Relaxed structures: Ge6Si5C3

In Ge6Si5C3, one C atom in 6 (next to 4 Ge) was replaced by B, N or P. All runs used one cell of 28 atoms, in which the atoms and the lattice relaxed.

Ge6Si5C3 (Cm), relaxed in HSE06:
{"group": "Cm", "cell": {"a": 25.659, "b": 3.576, "c": 5.155, "beta": 101.17}, "sites": [["C", "2a", 0.003, 0.5, 0.7343], ["C", "2a", 0.1411, 0.5, 0.8694], ["C", "2a", 0.3578, 0.5, 0.8822], ["Ge", "2a", 0.0694, 0, 0.3011], ["Ge", "2a", 0.0718, 0.5, 0.6], ["Ge", "2a", 0.1434, 0, 0.0812], ["Ge", "2a", 0.2906, 0.5, 0.0359], ["Ge", "2a", 0.4352, 0, 0.4583], ["Ge", "2a", 0.4957, 0.5, 0.9374], ["Si", "2a", 0.204, 0.5, 0.723], ["Si", "2a", 0.2122, 0, 0.4559], ["Si", "2a", 0.2931, 0, 0.3289], ["Si", "2a", 0.3621, 0, 0.6922], ["Si", "2a", 0.4208, 0.5, 0.1503]]}

B substituting for C (next to 4 Ge) in Ge6Si5C3 (Cm), 1 in 6, relaxed in r2SCAN:
28
Lattice="-1.0551 3.5334 5.122 -1.0551 -3.5333 5.1219 11.9037 -1.7666 5.0214" pbc="T T T"
Si 1.744 -0.039 1.553
Ge 1.1 -1.766 3.044
Si 4.597 -1.766 3.777
Si 2.586 -1.767 4.924
Ge -0.877 0.034 4.874
Si 2.559 1.768 4.918
Si 6.384 -1.771 5.209
Ge 9.939 -1.803 5.838
C 2.459 -3.531 5.941
C 2.473 -0.002 5.943
Si 6.234 -3.533 6.671
Si 0.699 0.039 6.678
Si 6.291 0 6.672
Ge 3.883 -3.538 7.392
Ge 9.478 -3.532 7.422
Ge 3.911 0.005 7.395
Ge 9.576 -0.001 7.389
C 7.552 -3.534 8.038
C 7.631 0.001 8.043
Ge 0.003 -1.768 8.126
B 11.047 -3.533 8.77
C 11.066 0 8.757
Si 3.522 -1.767 8.883
Ge 7.339 -1.771 9.124
Ge 7.349 1.771 9.125
Ge -1.933 -0.034 9.994
Si 5.309 -1.762 10.328
Ge 8.879 -1.73 10.96

B substituting for C (next to 4 Ge) in Ge6Si5C3 (Cm), 1 in 6, relaxed in PBEsol:
28
Lattice="-1.0577 3.5154 5.1208 -1.0577 -3.5152 5.1207 11.8837 -1.7574 5.0101" pbc="T T T"
Si 1.75 -0.044 1.552
Ge 1.089 -1.757 3.053
Si 4.57 -1.759 3.776
Si 2.568 -1.759 4.938
Ge -0.867 0.037 4.865
Si 2.538 1.759 4.927
Si 6.369 -1.763 5.193
Ge 9.926 -1.799 5.825
C 2.457 -3.514 5.938
C 2.475 -0.001 5.939
Si 6.219 -3.515 6.667
Si 0.705 0.044 6.676
Si 6.285 0 6.664
Ge 3.876 -3.521 7.383
Ge 9.451 -3.514 7.424
Ge 3.911 0.006 7.382
Ge 9.555 -0.001 7.382
C 7.534 -3.515 8.032
C 7.62 0.001 8.032
Ge -0.007 -1.759 8.124
C 11.043 0 8.742
B 11.019 -3.515 8.761
Si 3.491 -1.755 8.877
Ge 7.32 -1.759 9.105
Ge 7.331 1.76 9.105
Ge -1.927 -0.038 9.983
Si 5.29 -1.751 10.31
Ge 8.863 -1.716 10.945

B substituting for C (next to 4 Ge) in Ge6Si5C3 (Cm), 1 in 6, relaxed in HSE06:
28
Lattice="-1.057 3.5216 5.1265 -1.057 -3.5215 5.1264 11.8888 -1.7606 5.0184" pbc="T T T"
Si 1.749 -0.041 1.551
Ge 1.095 -1.76 3.05
Si 4.584 -1.761 3.782
Si 2.578 -1.762 4.936
Ge -0.871 0.038 4.872
Si 2.55 1.762 4.928
Si 6.374 -1.765 5.207
Ge 9.927 -1.799 5.832
C 2.458 -3.519 5.947
C 2.474 -0.002 5.949
Si 6.223 -3.521 6.674
Si 0.704 0.041 6.681
Si 6.284 0 6.673
Ge 3.873 -3.526 7.394
Ge 9.455 -3.52 7.431
Ge 3.905 0.005 7.396
Ge 9.559 -0.001 7.397
C 7.535 -3.522 8.041
C 7.619 0.001 8.044
Ge -0.005 -1.762 8.135
B 11.028 -3.521 8.77
C 11.049 0 8.754
Si 3.507 -1.76 8.892
Ge 7.324 -1.764 9.117
Ge 7.333 1.764 9.118
Ge -1.93 -0.038 9.997
Si 5.298 -1.756 10.33
Ge 8.866 -1.722 10.958

N substituting for C (next to 4 Ge) in Ge6Si5C3 (Cm), 1 in 6, relaxed in r2SCAN:
28
Lattice="-1.0269 3.6374 5.0126 -1.0271 -3.6371 5.0123 11.8012 -1.8183 4.9587" pbc="T T T"
Si 1.7 -0.005 1.54
Ge 1.05 -1.819 2.948
Si 4.529 -1.822 3.703
Ge -0.848 0.071 4.711
Si 2.545 1.82 4.845
Si 2.52 -1.819 4.866
Si 6.31 -1.824 5.158
C 2.443 -3.654 5.838
Ge 9.872 -1.819 5.782
C 2.442 0.017 5.834
Si 6.251 -3.639 6.57
Si 0.674 0.006 6.551
Si 6.241 0.002 6.554
Ge 9.499 -3.639 7.238
Ge 9.498 0.001 7.23
Ge 3.873 -3.643 7.29
Ge 3.872 0.006 7.283
C 7.595 -3.638 7.939
Ge 0.048 -1.817 7.931
C 7.584 0.001 7.914
N 10.967 -3.639 8.595
C 10.982 0.002 8.583
Si 3.523 -1.815 8.707
Ge 7.313 -1.807 8.966
Ge 7.305 1.807 8.968
Ge -1.878 -0.07 9.725
Si 5.296 -1.813 10.165
Ge 8.851 -1.818 10.793

N substituting for C (next to 4 Ge) in Ge6Si5C3 (Cm), 1 in 6, relaxed in PBEsol:
28
Lattice="-1.0281 3.6261 5.0028 -1.0281 -3.6261 5.0028 11.7755 -1.8132 4.9414" pbc="T T T"
Si 1.709 -0.003 1.539
Ge 1.044 -1.814 2.946
Si 4.495 -1.816 3.691
Ge -0.836 0.065 4.695
Si 2.499 -1.814 4.878
Si 2.523 1.814 4.855
Si 6.287 -1.818 5.134
C 2.445 -3.642 5.821
Ge 9.852 -1.81 5.76
C 2.444 0.016 5.818
Si 0.682 0.003 6.539
Si 6.23 0.001 6.539
Si 6.241 -3.628 6.554
Ge 9.473 -3.628 7.218
Ge 9.47 0.001 7.219
Ge 3.87 -3.631 7.266
Ge 3.868 0.005 7.259
C 7.579 -3.627 7.92
Ge 0.041 -1.812 7.923
C 7.566 0.001 7.896
N 10.936 -3.627 8.576
C 10.953 0.001 8.56
Si 3.49 -1.81 8.687
Ge 7.291 -1.802 8.931
Ge 7.281 1.802 8.932
Ge -1.868 -0.064 9.7
Si 5.274 -1.808 10.133
Ge 8.831 -1.817 10.762

N substituting for C (next to 4 Ge) in Ge6Si5C3 (Cm), 1 in 6, relaxed in HSE06:
28
Lattice="-1.0274 3.6256 5.0141 -1.0277 -3.6253 5.0138 11.7835 -1.8122 4.9553" pbc="T T T"
Si 1.698 -0.007 1.537
Ge 1.038 -1.813 2.954
Si 4.516 -1.815 3.708
Ge -0.842 0.071 4.699
Si 2.534 1.814 4.849
Si 2.51 -1.813 4.873
Si 6.301 -1.817 5.155
C 2.44 -3.642 5.842
Ge 9.861 -1.814 5.779
C 2.439 0.017 5.839
Si 0.671 0.008 6.549
Si 6.244 -3.627 6.571
Si 6.232 0.002 6.556
Ge 9.485 -3.627 7.243
Ge 9.48 0.002 7.231
Ge 3.865 -3.631 7.289
Ge 3.863 0.007 7.282
C 7.584 -3.626 7.94
Ge 0.038 -1.811 7.933
C 7.571 0.002 7.914
N 10.948 -3.628 8.596
C 10.963 0.002 8.576
Si 3.51 -1.809 8.712
Ge 7.301 -1.801 8.958
Ge 7.293 1.802 8.961
Ge -1.873 -0.069 9.714
Si 5.286 -1.807 10.164
Ge 8.839 -1.811 10.79

P substituting for C (next to 4 Ge) in Ge6Si5C3 (Cm), 1 in 6, relaxed in r2SCAN:
28
Lattice="-1.0282 3.6916 5.0408 -1.0282 -3.6915 5.0408 11.9733 -1.8456 5.0193" pbc="T T T"
Si 1.812 0.014 1.578
Ge 1.4 -1.845 2.952
Si 4.652 -1.845 3.714
Ge -0.857 0.225 4.913
Si 2.605 1.848 4.91
Ge -0.864 3.465 4.907
Si 2.69 -1.846 4.958
Si 6.424 -1.842 5.189
Ge 9.942 -1.814 5.811
C 2.518 -3.66 5.858
C 2.546 -0.031 5.866
Si 6.244 -3.688 6.569
Si 0.805 -0.013 6.625
Si 6.357 -0.003 6.595
Ge 9.364 -3.69 7.125
Ge 3.91 -3.682 7.337
Ge 3.967 -0.01 7.343
Ge 9.642 -0.001 7.332
C 7.557 -3.69 7.951
Ge 0.093 -1.846 8.003
C 7.701 -0.001 7.974
P 11.139 -3.692 8.696
C 11.165 -0.001 8.691
Si 3.585 -1.846 8.769
Ge 7.385 -1.856 8.988
Ge 7.398 1.856 8.983
Si 5.371 -1.85 10.237
Ge 8.911 -1.876 10.854

P substituting for C (next to 4 Ge) in Ge6Si5C3 (Cm), 1 in 6, relaxed in PBEsol:
28
Lattice="-1.0279 3.6791 5.0343 -1.0284 -3.6787 5.034 11.9412 -1.8383 5.0062" pbc="T T T"
Si 1.816 0.017 1.579
Ge 1.399 -1.838 2.956
Si 4.623 -1.841 3.706
Ge -0.844 0.228 4.908
Si 2.584 1.843 4.926
Ge -0.854 3.449 4.901
Si 2.674 -1.84 4.973
Si 6.403 -1.836 5.172
C 2.516 -3.652 5.846
Ge 9.914 -1.8 5.791
C 2.551 -0.026 5.855
Si 6.221 -3.674 6.556
Si 0.815 -0.015 6.621
Si 6.348 -0.002 6.582
Ge 9.325 -3.676 7.102
Ge 3.897 -3.669 7.322
Ge 3.965 -0.009 7.324
Ge 9.615 0 7.327
C 7.527 -3.676 7.935
Ge 0.086 -1.839 8.001
C 7.683 -0.001 7.96
P 11.099 -3.678 8.673
C 11.133 0 8.672
Si 3.552 -1.837 8.755
Ge 7.359 -1.849 8.957
Ge 7.373 1.851 8.95
Si 5.349 -1.842 10.212
Ge 8.885 -1.876 10.827

P substituting for C (next to 4 Ge) in Ge6Si5C3 (Cm), 1 in 6, relaxed in HSE06:
28
Lattice="-1.0278 3.6845 5.0374 -1.0279 -3.6843 5.0373 11.9561 -1.8419 5.0132" pbc="T T T"
Si 1.818 0.015 1.576
Ge 1.403 -1.841 2.953
Si 4.637 -1.842 3.712
Ge -0.849 0.228 4.906
Si 2.592 1.845 4.922
Ge -0.856 3.455 4.9
Si 2.683 -1.843 4.967
Si 6.413 -1.839 5.181
Ge 9.928 -1.809 5.8
C 2.517 -3.653 5.853
C 2.547 -0.031 5.862
Si 6.232 -3.68 6.565
Si 0.813 -0.014 6.62
Si 6.35 -0.003 6.589
Ge 9.343 -3.682 7.118
Ge 3.899 -3.673 7.33
Ge 3.959 -0.011 7.334
Ge 9.627 -0.001 7.33
C 7.543 -3.682 7.944
Ge 0.09 -1.842 8.002
C 7.691 -0.002 7.966
P 11.121 -3.684 8.682
C 11.148 -0.001 8.679
Si 3.567 -1.841 8.767
Ge 7.371 -1.852 8.972
Ge 7.385 1.852 8.966
Si 5.359 -1.845 10.226
Ge 8.899 -1.874 10.84
